Relaxed structures: TiSnS4

In a sheet of TiSnS4, every Ti atom was replaced by Zr or Pt. Each began in the structure of TiSnS4, and the atoms and the in-plane lattice relaxed within its symmetry.

A sheet of ZrSnS4, held on the lattice of TiSnS4, relaxed in PBE (VASP):
6
Lattice="3.549 0 0 0 6.2998 0 0 0 15.8936" pbc="T T F"
S 0 2.127 6.434
S 1.775 5.294 6.425
Zr 0 0 7.947
Sn 1.775 3.15 7.947
S 1.775 1.006 9.468
S 0 4.173 9.459
